Relaxed structures: Hf3ZrO8

Biaxial strain was applied to Hf3ZrO8 in the (010) plane. Positive strain is tensile. Indices refer to the conventional cell of the ordered crystal (Amm2). On the tetragonal axes of the simpler crystal in which Zr and Hf aren't told apart, (010) is of the type {100}. The atoms and the rest of the lattice relaxed, so that the only stress is the imposed one.

Hf3ZrO8 (Amm2), -1.5% biaxial strain in the (010) plane, relaxed in PBEsol (VASP):
{"group": "Amm2", "cell": {"a": 3.508, "b": 7.207, "c": 10.131}, "sites": [["Hf", "2b", 0.5, 0, 0.0003], ["Hf", "4d", 0, 0.2497, 0.2492], ["O", "2a", 0, 0, 0.147], ["O", "2a", 0, 0, 0.3936], ["O", "2a", 0, 0, 0.6479], ["O", "2a", 0, 0, 0.8958], ["O", "4e", 0.5, 0.248, 0.8543], ["O", "4e", 0.5, 0.2485, 0.1037], ["Zr", "2b", 0.5, 0, 0.5011]]}

Hf3ZrO8 (Amm2), -0.75% biaxial strain in the (010) plane, relaxed in PBEsol (VASP):
{"group": "Amm2", "cell": {"a": 3.534, "b": 7.163, "c": 10.208}, "sites": [["Hf", "2b", 0.5, 0, 0.9999], ["Hf", "4d", 0, 0.2497, 0.2496], ["O", "2a", 0, 0, 0.148], ["O", "2a", 0, 0, 0.3954], ["O", "2a", 0, 0, 0.6488], ["O", "2a", 0, 0, 0.8976], ["O", "4e", 0.5, 0.2478, 0.8524], ["O", "4e", 0.5, 0.2485, 0.1027], ["Zr", "2b", 0.5, 0, 0.5008]]}

Hf3ZrO8 (Amm2), +0.75% biaxial strain in the (010) plane, relaxed in PBEsol (VASP):
{"group": "Amm2", "cell": {"a": 3.588, "b": 7.079, "c": 10.362}, "sites": [["Hf", "2b", 0.5, 0, 0.9988], ["Hf", "4d", 0, 0.2496, 0.2506], ["O", "2a", 0, 0, 0.15], ["O", "2a", 0, 0, 0.3988], ["O", "2a", 0, 0, 0.6506], ["O", "2a", 0, 0, 0.901], ["O", "4e", 0.5, 0.2474, 0.849], ["O", "4e", 0.5, 0.2484, 0.1007], ["Zr", "2b", 0.5, 0, 0.5002]]}

Hf3ZrO8 (Amm2), +1.5% biaxial strain in the (010) plane, relaxed in PBEsol (VASP):
{"group": "Amm2", "cell": {"a": 3.615, "b": 7.038, "c": 10.439}, "sites": [["Hf", "2b", 0.5, 0, 0.9981], ["Hf", "4d", 0, 0.2496, 0.2512], ["O", "2a", 0, 0, 0.1511], ["O", "2a", 0, 0, 0.4002], ["O", "2a", 0, 0, 0.6516], ["O", "2a", 0, 0, 0.9024], ["O", "4e", 0.5, 0.2472, 0.8475], ["O", "4e", 0.5, 0.2483, 0.0997], ["Zr", "2b", 0.5, 0, 0.4998]]}

Hf3ZrO8 (Amm2), +1.5% biaxial strain in the (010) plane, other dimensions held, relaxed in PBEsol (VASP):
{"group": "Amm2", "cell": {"a": 3.615, "b": 7.12, "c": 10.439}, "sites": [["Hf", "2b", 0.5, 0, 0.9985], ["Hf", "4d", 0, 0.2496, 0.2507], ["O", "2a", 0, 0, 0.1522], ["O", "2a", 0, 0, 0.4007], ["O", "2a", 0, 0, 0.6527], ["O", "2a", 0, 0, 0.903], ["O", "4e", 0.5, 0.2473, 0.847], ["O", "4e", 0.5, 0.2483, 0.0986], ["Zr", "2b", 0.5, 0, 0.5002]]}
